Relaxed structures: K2CaCl4

Biaxial strain was applied to K2CaCl4 in the (010) plane. Positive strain is tensile. Indices refer to the conventional cell of the ordered crystal (C2/m). The atoms and the rest of the lattice relaxed, so that the only stress is the imposed one.

K2CaCl4 (C2/m), relaxed in r2SCAN (our DFT code):
{"group": "C2/m", "cell": {"a": 13.369, "b": 4.072, "c": 8.493, "beta": 119.19}, "sites": [["Ca", "2a", 0, 0, 0], ["Cl", "4i", 0.0551, 0, 0.3499], ["Cl", "4i", 0.1562, 0.5, 0.0686], ["K", "4i", 0.1472, 0.5, 0.6795]]}

K2CaCl4 (C2/m), relaxed in PBEsol (our DFT code):
{"group": "C2/m", "cell": {"a": 13.394, "b": 4.029, "c": 8.41, "beta": 119.38}, "sites": [["Ca", "2a", 0, 0, 0], ["Cl", "4i", 0.0522, 0, 0.3493], ["Cl", "4i", 0.1556, 0.5, 0.0704], ["K", "4i", 0.1465, 0.5, 0.6813]]}

K2CaCl4 (C2/m), relaxed in LDA (VASP):
{"group": "C2/m", "cell": {"a": 12.408, "b": 3.98, "c": 8.221, "beta": 117.35}, "sites": [["Ca", "2a", 0, 0, 0], ["Cl", "4i", 0.0624, 0, 0.3537], ["Cl", "4i", 0.1603, 0.5, 0.0634], ["K", "4i", 0.151, 0.5, 0.6738]]}

K2CaCl4 (C2/m), -1% biaxial strain in the (010) plane, relaxed in r2SCAN (our DFT code):
{"group": "C2/m", "cell": {"a": 13.221, "b": 4.098, "c": 8.409, "beta": 119.15}, "sites": [["Ca", "2a", 0, 0, 0], ["Cl", "4i", 0.0583, 0, 0.3529], ["Cl", "4i", 0.1564, 0.5, 0.0673], ["K", "4i", 0.1484, 0.5, 0.6787]]}

K2CaCl4 (C2/m), -1% biaxial strain in the (010) plane, relaxed in PBEsol (our DFT code):
{"group": "C2/m", "cell": {"a": 13.259, "b": 4.053, "c": 8.326, "beta": 119.38}, "sites": [["Ca", "2a", 0, 0, 0], ["Cl", "4i", 0.0553, 0, 0.3525], ["Cl", "4i", 0.1558, 0.5, 0.0692], ["K", "4i", 0.1476, 0.5, 0.6806]]}

K2CaCl4 (C2/m), -1% biaxial strain in the (010) plane, relaxed in LDA (VASP):
{"group": "C2/m", "cell": {"a": 12.284, "b": 4.012, "c": 8.139, "beta": 117.35}, "sites": [["Ca", "2a", 0, 0, 0], ["Cl", "4i", 0.0655, 0, 0.3566], ["Cl", "4i", 0.1602, 0.5, 0.0626], ["K", "4i", 0.1522, 0.5, 0.6733]]}

K2CaCl4 (C2/m), +1% biaxial strain in the (010) plane, relaxed in r2SCAN (our DFT code):
{"group": "C2/m", "cell": {"a": 13.488, "b": 4.051, "c": 8.579, "beta": 119.15}, "sites": [["Ca", "2a", 0, 0, 0], ["Cl", "4i", 0.0523, 0, 0.347], ["Cl", "4i", 0.156, 0.5, 0.0696], ["K", "4i", 0.1464, 0.5, 0.68]]}

K2CaCl4 (C2/m), +1% biaxial strain in the (010) plane, relaxed in PBEsol (our DFT code):
{"group": "C2/m", "cell": {"a": 13.527, "b": 4.008, "c": 8.494, "beta": 119.38}, "sites": [["Ca", "2a", 0, 0, 0], ["Cl", "4i", 0.0493, 0, 0.3463], ["Cl", "4i", 0.1554, 0.5, 0.0716], ["K", "4i", 0.1456, 0.5, 0.682]]}

K2CaCl4 (C2/m), +1% biaxial strain in the (010) plane, relaxed in LDA (VASP):
{"group": "C2/m", "cell": {"a": 12.532, "b": 3.951, "c": 8.303, "beta": 117.35}, "sites": [["Ca", "2a", 0, 0, 0], ["Cl", "4i", 0.0593, 0, 0.3509], ["Cl", "4i", 0.1602, 0.5, 0.0641], ["K", "4i", 0.1499, 0.5, 0.6744]]}

K2CaCl4 (C2/m), +2% biaxial strain in the (010) plane, relaxed in r2SCAN (our DFT code):
{"group": "C2/m", "cell": {"a": 13.622, "b": 4.032, "c": 8.664, "beta": 119.15}, "sites": [["Ca", "2a", 0, 0, 0], ["Cl", "4i", 0.0494, 0, 0.344], ["Cl", "4i", 0.1558, 0.5, 0.0708], ["K", "4i", 0.1456, 0.5, 0.6808]]}

K2CaCl4 (C2/m), +2% biaxial strain in the (010) plane, relaxed in PBEsol (our DFT code):
{"group": "C2/m", "cell": {"a": 13.661, "b": 3.99, "c": 8.578, "beta": 119.38}, "sites": [["Ca", "2a", 0, 0, 0], ["Cl", "4i", 0.0465, 0, 0.3433], ["Cl", "4i", 0.1551, 0.5, 0.0729], ["K", "4i", 0.1448, 0.5, 0.6827]]}

K2CaCl4 (C2/m), +2% biaxial strain in the (010) plane, relaxed in LDA (VASP):
{"group": "C2/m", "cell": {"a": 12.656, "b": 3.925, "c": 8.386, "beta": 117.35}, "sites": [["Ca", "2a", 0, 0, 0], ["Cl", "4i", 0.0563, 0, 0.3481], ["Cl", "4i", 0.1601, 0.5, 0.065], ["K", "4i", 0.1488, 0.5, 0.6751]]}

K2CaCl4 (C2/m), +2% biaxial strain in the (010) plane, other dimensions held, relaxed in r2SCAN (our DFT code):
{"group": "C2/m", "cell": {"a": 13.622, "b": 4.073, "c": 8.664, "beta": 119.15}, "sites": [["Ca", "2a", 0, 0, 0], ["Cl", "4i", 0.0489, 0, 0.3438], ["Cl", "4i", 0.1553, 0.5, 0.0712], ["K", "4i", 0.1457, 0.5, 0.6813]]}

K2CaCl4 (C2/m), +2% biaxial strain in the (010) plane, other dimensions held, relaxed in PBEsol (our DFT code):
{"group": "C2/m", "cell": {"a": 13.661, "b": 4.029, "c": 8.578, "beta": 119.38}, "sites": [["Ca", "2a", 0, 0, 0], ["Cl", "4i", 0.0459, 0, 0.343], ["Cl", "4i", 0.1545, 0.5, 0.0733], ["K", "4i", 0.1448, 0.5, 0.6833]]}

K2CaCl4 (C2/m), +2% biaxial strain in the (010) plane, other dimensions held, relaxed in LDA (VASP):
{"group": "C2/m", "cell": {"a": 12.656, "b": 3.98, "c": 8.386, "beta": 117.35}, "sites": [["Ca", "2a", 0, 0, 0], ["Cl", "4i", 0.0559, 0, 0.3481], ["Cl", "4i", 0.1593, 0.5, 0.0654], ["K", "4i", 0.149, 0.5, 0.6757]]}
